Relaxed structures: HfGeSiN4

Biaxial strain was applied to HfGeSiN4 in the (001) plane. Positive strain is tensile. Indices refer to the conventional cell of the ordered crystal (Cm). On the hexagonal axes of the simpler crystal in which Si and Ge aren't told apart, (001) is of the type {0001}. The atoms and the rest of the lattice relaxed, so that the only stress is the imposed one.

HfGeSiN4 (Cm), relaxed in PBE (Quantum ESPRESSO):
{"group": "Cm", "cell": {"a": 10.009, "b": 6.09, "c": 6.199, "beta": 122.45}, "sites": [["Ge", "4b", 0.3776, 0.2451, 0.8784], ["Hf", "2a", 0.0033, 0.5, 0.4746], ["Hf", "2a", 0.13, 0, 0.3642], ["N", "2a", 0.3373, 0, 0.0599], ["N", "2a", 0.3712, 0.5, 0.123], ["N", "2a", 0.3825, 0, 0.6529], ["N", "2a", 0.4156, 0.5, 0.7235], ["N", "4b", 0.1205, 0.2668, 0.1422], ["N", "4b", 0.1363, 0.2264, 0.6555], ["Si", "2a", 0.1214, 0, 0.8285], ["Si", "2a", 0.2197, 0.5, 0.1713]]}

HfGeSiN4 (Cm), -2.4% biaxial strain in the (001) plane, relaxed in PBE (Quantum ESPRESSO):
{"group": "Cm", "cell": {"a": 9.767, "b": 5.947, "c": 6.172, "beta": 120.46}, "sites": [["Ge", "4b", 0.3773, 0.2472, 0.8811], ["Hf", "2a", 0.0065, 0.5, 0.4662], ["Hf", "2a", 0.1377, 0, 0.3762], ["N", "2a", 0.3338, 0, 0.0581], ["N", "2a", 0.3747, 0.5, 0.1248], ["N", "2a", 0.3853, 0, 0.6515], ["N", "2a", 0.4136, 0.5, 0.7213], ["N", "4b", 0.1159, 0.2652, 0.1384], ["N", "4b", 0.1381, 0.2291, 0.6604], ["Si", "2a", 0.1201, 0, 0.8324], ["Si", "2a", 0.2159, 0.5, 0.1596]]}

HfGeSiN4 (Cm), -1.2% biaxial strain in the (001) plane, relaxed in PBE (Quantum ESPRESSO):
{"group": "Cm", "cell": {"a": 9.886, "b": 6.02, "c": 6.19, "beta": 121.49}, "sites": [["Ge", "4b", 0.3775, 0.2464, 0.8799], ["Hf", "2a", 0.0047, 0.5, 0.4704], ["Hf", "2a", 0.1339, 0, 0.3706], ["N", "2a", 0.3356, 0, 0.0588], ["N", "2a", 0.3729, 0.5, 0.1234], ["N", "2a", 0.384, 0, 0.6524], ["N", "2a", 0.4146, 0.5, 0.7226], ["N", "4b", 0.1183, 0.2659, 0.1404], ["N", "4b", 0.1371, 0.2277, 0.6578], ["Si", "2a", 0.1207, 0, 0.8303], ["Si", "2a", 0.2177, 0.5, 0.1651]]}

HfGeSiN4 (Cm), +1.2% biaxial strain in the (001) plane, relaxed in PBE (Quantum ESPRESSO):
{"group": "Cm", "cell": {"a": 10.127, "b": 6.166, "c": 6.201, "beta": 123.38}, "sites": [["Ge", "4b", 0.3777, 0.2433, 0.8768], ["Hf", "2a", 0.003, 0.5, 0.4788], ["Hf", "2a", 0.1262, 0, 0.3566], ["N", "2a", 0.3385, 0, 0.0616], ["N", "2a", 0.3695, 0.5, 0.1236], ["N", "2a", 0.3812, 0, 0.6527], ["N", "2a", 0.4166, 0.5, 0.7241], ["N", "4b", 0.1219, 0.2685, 0.1444], ["N", "4b", 0.1359, 0.225, 0.653], ["Si", "2a", 0.122, 0, 0.8257], ["Si", "2a", 0.2219, 0.5, 0.1787]]}

HfGeSiN4 (Cm), +2.4% biaxial strain in the (001) plane, relaxed in PBE (Quantum ESPRESSO):
{"group": "Cm", "cell": {"a": 10.247, "b": 6.239, "c": 6.194, "beta": 124.31}, "sites": [["Ge", "4b", 0.3777, 0.2409, 0.8747], ["Hf", "2a", 0.0032, 0.5, 0.4839], ["Hf", "2a", 0.122, 0, 0.3483], ["N", "2a", 0.34, 0, 0.0639], ["N", "2a", 0.368, 0.5, 0.1253], ["N", "2a", 0.3794, 0, 0.6518], ["N", "2a", 0.4171, 0.5, 0.7231], ["N", "4b", 0.1231, 0.2699, 0.1457], ["N", "4b", 0.1357, 0.2237, 0.6507], ["Si", "2a", 0.1229, 0, 0.8239], ["Si", "2a", 0.2246, 0.5, 0.1878]]}

HfGeSiN4 (Cm), +2.4% biaxial strain in the (001) plane, other dimensions held, relaxed in PBE (Quantum ESPRESSO):
{"group": "Cm", "cell": {"a": 10.247, "b": 6.239, "c": 6.242, "beta": 123.06}, "sites": [["Ge", "4b", 0.3787, 0.2409, 0.8754], ["Hf", "2a", 0.004, 0.5, 0.4776], ["Hf", "2a", 0.1226, 0, 0.3499], ["N", "2a", 0.3371, 0, 0.0593], ["N", "2a", 0.3697, 0.5, 0.1307], ["N", "2a", 0.3797, 0, 0.6482], ["N", "2a", 0.4239, 0.5, 0.7388], ["N", "4b", 0.1205, 0.2724, 0.1484], ["N", "4b", 0.1366, 0.2255, 0.6521], ["Si", "2a", 0.1232, 0, 0.8212], ["Si", "2a", 0.2182, 0.5, 0.1726]]}
